Relaxed structures: MgTiNi

One point defect at a time was put into MgTiNi: Mg vacancy; Ni-on-Ti antisite; Mg-on-Ni antisite. The perfect cell has 24 atoms. Its lattice was held, and the atoms relaxed.

MgTiNi (P4/nmm), relaxed in PBEsol (VASP):
{"group": "P4/nmm", "origin": 2, "cell": {"a": 2.994, "c": 10.327}, "sites": [["Mg", "2c", 0.25, 0.25, 0.1202], ["Ni", "2c", 0.25, 0.25, 0.7153], ["Ti", "2c", 0.25, 0.25, 0.4136]]}

A neutral Mg vacancy in MgTiNi (P4/nmm), 24-atom cell, relaxed in r2SCAN (VASP):
{"group": "I4mm", "cell": {"a": 6.012, "c": 20.748}, "sites": [["Mg", "2a", 0, 0, 0.558], ["Mg", "4b", 0, 0.5, 0.0601], ["Mg", "8c", 0.2496, 0.2496, 0.4409], ["Ni", "2a", 0, 0, 0.3595], ["Ni", "2a", 0, 0, 0.8598], ["Ni", "4b", 0, 0.5, 0.3601], ["Ni", "8c", 0.2453, 0.2453, 0.6412], ["Ti", "2a", 0, 0, 0.2019], ["Ti", "2a", 0, 0, 0.7061], ["Ti", "4b", 0, 0.5, 0.2056], ["Ti", "8c", 0.2492, 0.2492, 0.2937]]}

A neutral Mg vacancy in MgTiNi (P4/nmm), 24-atom cell, relaxed in PBEsol (VASP):
{"group": "I4mm", "cell": {"a": 5.987, "c": 20.655}, "sites": [["Mg", "2a", 0, 0, 0.559], ["Mg", "4b", 0, 0.5, 0.0609], ["Mg", "8c", 0.2496, 0.2496, 0.4401], ["Ni", "2a", 0, 0, 0.3572], ["Ni", "2a", 0, 0, 0.858], ["Ni", "4b", 0, 0.5, 0.3579], ["Ni", "8c", 0.2456, 0.2456, 0.6433], ["Ti", "2a", 0, 0, 0.2029], ["Ti", "2a", 0, 0, 0.7071], ["Ti", "4b", 0, 0.5, 0.2066], ["Ti", "8c", 0.2493, 0.2493, 0.293]]}

A neutral Ni-on-Ti antisite in MgTiNi (P4/nmm), 24-atom cell, relaxed in r2SCAN (VASP):
{"group": "I4mm", "cell": {"a": 6.012, "c": 20.748}, "sites": [["Mg", "2a", 0, 0, 0.0603], ["Mg", "2a", 0, 0, 0.5637], ["Mg", "4b", 0, 0.5, 0.0593], ["Mg", "8c", 0.2483, 0.2483, 0.4394], ["Ni", "2a", 0, 0, 0.2207], ["Ni", "2a", 0, 0, 0.3565], ["Ni", "2a", 0, 0, 0.8574], ["Ni", "4b", 0, 0.5, 0.3554], ["Ni", "8c", 0.2354, 0.2354, 0.1432], ["Ti", "2a", 0, 0, 0.7042], ["Ti", "4b", 0, 0.5, 0.2031], ["Ti", "8c", 0.2462, 0.2462, 0.7928]]}

A neutral Ni-on-Ti antisite in MgTiNi (P4/nmm), 24-atom cell, relaxed in PBEsol (VASP):
{"group": "I4mm", "cell": {"a": 5.987, "c": 20.655}, "sites": [["Mg", "2a", 0, 0, 0.0608], ["Mg", "2a", 0, 0, 0.5645], ["Mg", "4b", 0, 0.5, 0.0603], ["Mg", "8c", 0.2481, 0.2481, 0.4386], ["Ni", "2a", 0, 0, 0.2205], ["Ni", "2a", 0, 0, 0.3546], ["Ni", "2a", 0, 0, 0.8563], ["Ni", "4b", 0, 0.5, 0.3539], ["Ni", "8c", 0.2353, 0.2353, 0.1448], ["Ti", "2a", 0, 0, 0.7049], ["Ti", "4b", 0, 0.5, 0.2044], ["Ti", "8c", 0.2467, 0.2467, 0.7919]]}

A neutral Mg-on-Ni antisite in MgTiNi (P4/nmm), 24-atom cell, relaxed in r2SCAN (VASP):
{"group": "I4mm", "cell": {"a": 6.012, "c": 20.748}, "sites": [["Mg", "2a", 0, 0, 0.0608], ["Mg", "2a", 0, 0, 0.3698], ["Mg", "2a", 0, 0, 0.5555], ["Mg", "4b", 0, 0.5, 0.0589], ["Mg", "8c", 0.238, 0.238, 0.946], ["Ni", "2a", 0, 0, 0.8611], ["Ni", "4b", 0, 0.5, 0.3602], ["Ni", "8c", 0.25, 0.25, 0.1385], ["Ti", "2a", 0, 0, 0.2053], ["Ti", "2a", 0, 0, 0.7012], ["Ti", "4b", 0, 0.5, 0.2037], ["Ti", "8c", 0.2421, 0.2421, 0.7906]]}

A neutral Mg-on-Ni antisite in MgTiNi (P4/nmm), 24-atom cell, relaxed in PBEsol (VASP):
{"group": "I4mm", "cell": {"a": 5.987, "c": 20.655}, "sites": [["Mg", "2a", 0, 0, 0.0615], ["Mg", "2a", 0, 0, 0.3685], ["Mg", "2a", 0, 0, 0.5565], ["Mg", "4b", 0, 0.5, 0.0598], ["Mg", "8c", 0.2377, 0.2377, 0.9453], ["Ni", "2a", 0, 0, 0.8587], ["Ni", "4b", 0, 0.5, 0.3581], ["Ni", "8c", 0.2498, 0.2498, 0.6404], ["Ti", "2a", 0, 0, 0.2059], ["Ti", "2a", 0, 0, 0.7023], ["Ti", "4b", 0, 0.5, 0.2044], ["Ti", "8c", 0.2425, 0.2425, 0.7898]]}
